Computed properties of MnNi2Cu2 (I4/mmm)

This crystal was built from CoNi2Cu2 (I4/mmm; itself made from Cu by substitution) by replacing Co by Mn.

Method
Quantum ESPRESSO relaxed the cell in PBEsol, with GBRV 1.5 ultrasoft PBEsol pseudopotentials, cutoffs of 45 Ry for the orbitals and 360 Ry for the density, and Gaussian smearing of 0.1 eV. A copy was also relaxed with the machine-learned potential PET-OMat-S.

Computing times, on virtual CPUs of a shared server
Method | k-points | One run
PBEsol (Quantum ESPRESSO) | 14×14×14 | 3.7 min on 16 CPUs
PET-OMat-S | n/a | under 1 s on 1 CPU
One run is the wall time to compute the 5-atom cell from scratch, at fixed geometry with those k-points, plus any analysis of its bands, orbitals and charges, which differs between methods.

The density of states is a broadened average over interpolated bands, and can be 20% or more from the value at the Fermi level itself. The formation energy's elemental references include antiferromagnetic fcc Mn. The spins were started parallel, and another order may lie lower.

Structure
Tetragonal, I4/mmm (No. 139), with a = 2.504 Å, c = 17.701 Å
Mn 2a (0, 0, 0)
Ni 4e (0, 0, 0.2036)
Cu 4e (0, 0, 0.3957)

Stability
At 0 K, PET-OMat-S finds no imaginary vibration in a supercell of 80 atoms. In PBEsol it is unstable against its elements.

Properties
Property | PBEsol | PET-OMat-S
Formation energy (eV/atom) | 0.126 | 0.092
Spin moment per atom (μB) | 0.79 | n/a
Volume per atom (Å³) | 11.10 | 11.64
Bulk modulus (GPa) | n/a | 127
Density of states at E_F (states/eV per atom) | 1.18 | n/a

It has no band gap in PBEsol, and the states at the Fermi level are mainly Ni d and Mn d.